Relaxed structures: TaWSSe3

In TaWSSe3, one Ta atom in 6 was replaced by V, Nb or Bi. All runs used one cell of 36 atoms, in which the atoms and the lattice relaxed.

TaWSSe3 (P-6m2), relaxed in optPBE-vdW (VASP):
{"group": "P-6m2", "cell": {"a": 3.381, "c": 26.382}, "sites": [["S", "2i", "2/3", "1/3", 0.1856], ["Se", "2h", "1/3", "2/3", 0.0635], ["Se", "2h", "1/3", "2/3", 0.4365], ["Se", "2i", "2/3", "1/3", 0.31], ["Ta", "2h", "1/3", "2/3", 0.2438], ["W", "1e", "2/3", "1/3", 0], ["W", "1f", "2/3", "1/3", 0.5]]}

V substituting for Ta in TaWSSe3 (P-6m2), 1 in 6, spin-polarized, relaxed in r2SCAN+rVV10 (our DFT code):
{"group": "P31m", "cell": {"a": 5.784, "c": 25.748}, "sites": [["S", "3c", 0, 0.6667, 0.185], ["S", "3c", 0, 0.6715, 0.8138], ["Se", "1a", 0, 0, 0.0637], ["Se", "1a", 0, 0, 0.4362], ["Se", "1a", 0, 0, 0.5643], ["Se", "1a", 0, 0, 0.9356], ["Se", "2b", "1/3", "2/3", 0.0637], ["Se", "2b", "1/3", "2/3", 0.4362], ["Se", "2b", "1/3", "2/3", 0.5644], ["Se", "2b", "1/3", "2/3", 0.9355], ["Se", "3c", 0, 0.6667, 0.3111], ["Se", "3c", 0, 0.6712, 0.6902], ["Ta", "1a", 0, 0, 0.2442], ["Ta", "2b", "1/3", "2/3", 0.2442], ["Ta", "2b", "1/3", "2/3", 0.7562], ["V", "1a", 0, 0, 0.7555], ["W", "3c", 0, 0.6665, 0.5003], ["W", "3c", 0, 0.6666, 0.9997]]}

V substituting for Ta in TaWSSe3 (P-6m2), 1 in 6, spin-polarized, relaxed in rVV10 (our DFT code):
{"group": "P31m", "cell": {"a": 5.86, "c": 25.758}, "sites": [["S", "3c", 0, 0.3261, 0.1854], ["S", "3c", 0, 0.3333, 0.816], ["Se", "1a", 0, 0, 0.0659], ["Se", "1a", 0, 0, 0.4342], ["Se", "1a", 0, 0, 0.5648], ["Se", "1a", 0, 0, 0.9353], ["Se", "2b", "1/3", "2/3", 0.066], ["Se", "2b", "1/3", "2/3", 0.434], ["Se", "2b", "1/3", "2/3", 0.5648], ["Se", "2b", "1/3", "2/3", 0.9353], ["Se", "3c", 0, 0.3268, 0.3104], ["Se", "3c", 0, "1/3", 0.6882], ["Ta", "1a", 0, 0, 0.7562], ["Ta", "2b", "1/3", "2/3", 0.2433], ["Ta", "2b", "1/3", "2/3", 0.7562], ["V", "1a", 0, 0, 0.2439], ["W", "3c", 0, 0.3334, 0.0007], ["W", "3c", 0, 0.3335, 0.4995]]}

V substituting for Ta in TaWSSe3 (P-6m2), 1 in 6, spin-polarized, relaxed in optPBE-vdW (VASP):
{"group": "P31m", "cell": {"a": 5.844, "c": 26.337}, "sites": [["S", "3c", 0, "2/3", 0.8147], ["S", "3c", 0, 0.6739, 0.1868], ["Se", "1a", 0, 0, 0.0642], ["Se", "1a", 0, 0, 0.4359], ["Se", "1a", 0, 0, 0.5631], ["Se", "1a", 0, 0, 0.9369], ["Se", "2b", "1/3", "2/3", 0.0643], ["Se", "2b", "1/3", "2/3", 0.4358], ["Se", "2b", "1/3", "2/3", 0.5631], ["Se", "2b", "1/3", "2/3", 0.9369], ["Se", "3c", 0, "2/3", 0.6899], ["Se", "3c", 0, 0.6732, 0.3087], ["Ta", "1a", 0, 0, 0.7562], ["Ta", "2b", "1/3", "2/3", 0.2433], ["Ta", "2b", "1/3", "2/3", 0.7562], ["V", "1a", 0, 0, 0.2439], ["W", "3c", 0, 0.6666, 0.4995], ["W", "3c", 0, 0.6666, 0.0006]]}

Nb substituting for Ta in TaWSSe3 (P-6m2), 1 in 6, relaxed in r2SCAN+rVV10 (our DFT code):
{"group": "P31m", "cell": {"a": 5.793, "c": 25.721}, "sites": [["Nb", "1a", 0, 0, 0.7556], ["S", "3c", 0, 0.6647, 0.8151], ["S", "3c", 0, 0.6667, 0.1851], ["Se", "1a", 0, 0, 0.064], ["Se", "1a", 0, 0, 0.436], ["Se", "1a", 0, 0, 0.5642], ["Se", "1a", 0, 0, 0.9358], ["Se", "2b", "1/3", "2/3", 0.064], ["Se", "2b", "1/3", "2/3", 0.436], ["Se", "2b", "1/3", "2/3", 0.5642], ["Se", "2b", "1/3", "2/3", 0.9358], ["Se", "3c", 0, 0.6655, 0.6889], ["Se", "3c", 0, 0.6667, 0.311], ["Ta", "1a", 0, 0, 0.2442], ["Ta", "2b", "1/3", "2/3", 0.2442], ["Ta", "2b", "1/3", "2/3", 0.756], ["W", "3c", 0, 0.6667, 0.5001], ["W", "3c", 0, 0.6667, 0.9999]]}

Nb substituting for Ta in TaWSSe3 (P-6m2), 1 in 6, relaxed in rVV10 (our DFT code):
{"group": "P31m", "cell": {"a": 5.873, "c": 25.81}, "sites": [["Nb", "1a", 0, 0, 0.2441], ["S", "3c", 0, 0.3333, 0.8158], ["S", "3c", 0, 0.3351, 0.1841], ["Se", "1a", 0, 0, 0.0652], ["Se", "1a", 0, 0, 0.4347], ["Se", "1a", 0, 0, 0.565], ["Se", "1a", 0, 0, 0.935], ["Se", "2b", "1/3", "2/3", 0.0652], ["Se", "2b", "1/3", "2/3", 0.4348], ["Se", "2b", "1/3", "2/3", 0.565], ["Se", "2b", "1/3", "2/3", 0.935], ["Se", "3c", 0, 0.3333, 0.6883], ["Se", "3c", 0, 0.3344, 0.3118], ["Ta", "1a", 0, 0, 0.7562], ["Ta", "2b", "1/3", "2/3", 0.2436], ["Ta", "2b", "1/3", "2/3", 0.7562], ["W", "3c", 0, 0.3333, 0.0001], ["W", "3c", 0, 0.3333, 0.4999]]}

Nb substituting for Ta in TaWSSe3 (P-6m2), 1 in 6, relaxed in optPBE-vdW (VASP):
{"group": "P31m", "cell": {"a": 5.858, "c": 26.365}, "sites": [["Nb", "1a", 0, 0, 0.2441], ["S", "3c", 0, 0.3333, 0.8145], ["S", "3c", 0, 0.3347, 0.1855], ["Se", "1a", 0, 0, 0.0637], ["Se", "1a", 0, 0, 0.4364], ["Se", "1a", 0, 0, 0.5634], ["Se", "1a", 0, 0, 0.9367], ["Se", "2b", "1/3", "2/3", 0.0636], ["Se", "2b", "1/3", "2/3", 0.4364], ["Se", "2b", "1/3", "2/3", 0.5634], ["Se", "2b", "1/3", "2/3", 0.9367], ["Se", "3c", 0, "1/3", 0.69], ["Se", "3c", 0, 0.3341, 0.31], ["Ta", "1a", 0, 0, 0.7562], ["Ta", "2b", "1/3", "2/3", 0.2436], ["Ta", "2b", "1/3", "2/3", 0.7562], ["W", "3c", 0, 0.3333, 0.0002], ["W", "3c", 0, 0.3333, 0.4999]]}

Bi substituting for Ta in TaWSSe3 (P-6m2), 1 in 6, relaxed in r2SCAN+rVV10 (our DFT code):
{"group": "P31m", "cell": {"a": 5.877, "c": 25.728}, "sites": [["Bi", "1a", 0, 0, 0.7564], ["S", "3c", 0, 0.6151, 0.8183], ["S", "3c", 0, 0.6667, 0.1857], ["Se", "1a", 0, 0, 0.0643], ["Se", "1a", 0, 0, 0.4352], ["Se", "1a", 0, 0, 0.5623], ["Se", "1a", 0, 0, 0.9372], ["Se", "2b", "1/3", "2/3", 0.0643], ["Se", "2b", "1/3", "2/3", 0.4352], ["Se", "2b", "1/3", "2/3", 0.562], ["Se", "2b", "1/3", "2/3", 0.9376], ["Se", "3c", 0, 0.6286, 0.6868], ["Se", "3c", 0, 0.6667, 0.3103], ["Ta", "1a", 0, 0, 0.2441], ["Ta", "2b", "1/3", "2/3", 0.2441], ["Ta", "2b", "1/3", "2/3", 0.7563], ["W", "3c", 0, 0.6668, 0.4987], ["W", "3c", 0, 0.6668, 0.0008]]}

Bi substituting for Ta in TaWSSe3 (P-6m2), 1 in 6, relaxed in rVV10 (our DFT code):
{"group": "P31m", "cell": {"a": 5.966, "c": 25.779}, "sites": [["Bi", "1a", 0, 0, 0.7553], ["S", "3c", 0, 0.6148, 0.8194], ["S", "3c", 0, 0.6667, 0.1848], ["Se", "1a", 0, 0, 0.0655], ["Se", "1a", 0, 0, 0.4339], ["Se", "1a", 0, 0, 0.5633], ["Se", "1a", 0, 0, 0.9362], ["Se", "2b", "1/3", "2/3", 0.0656], ["Se", "2b", "1/3", "2/3", 0.4339], ["Se", "2b", "1/3", "2/3", 0.5628], ["Se", "2b", "1/3", "2/3", 0.9368], ["Se", "3c", 0, 0.626, 0.686], ["Se", "3c", 0, 0.6667, 0.311], ["Ta", "1a", 0, 0, 0.2437], ["Ta", "2b", "1/3", "2/3", 0.2437], ["Ta", "2b", "1/3", "2/3", 0.7572], ["W", "3c", 0, 0.6669, 0.4985], ["W", "3c", 0, 0.6669, 0.0011]]}

Bi substituting for Ta in TaWSSe3 (P-6m2), 1 in 6, relaxed in optPBE-vdW (VASP):
{"group": "P31m", "cell": {"a": 5.948, "c": 26.365}, "sites": [["Bi", "1a", 0, 0, 0.756], ["S", "3c", 0, 0.3333, 0.1862], ["S", "3c", 0, 0.3851, 0.8178], ["Se", "1a", 0, 0, 0.0638], ["Se", "1a", 0, 0, 0.4357], ["Se", "1a", 0, 0, 0.5615], ["Se", "1a", 0, 0, 0.938], ["Se", "2b", "1/3", "2/3", 0.0638], ["Se", "2b", "1/3", "2/3", 0.4357], ["Se", "2b", "1/3", "2/3", 0.5612], ["Se", "2b", "1/3", "2/3", 0.9384], ["Se", "3c", 0, 0.3333, 0.3093], ["Se", "3c", 0, 0.373, 0.6878], ["Ta", "1a", 0, 0, 0.2437], ["Ta", "2b", "1/3", "2/3", 0.2437], ["Ta", "2b", "1/3", "2/3", 0.757], ["W", "3c", 0, 0.3331, 0.001], ["W", "3c", 0, 0.3332, 0.4985]]}
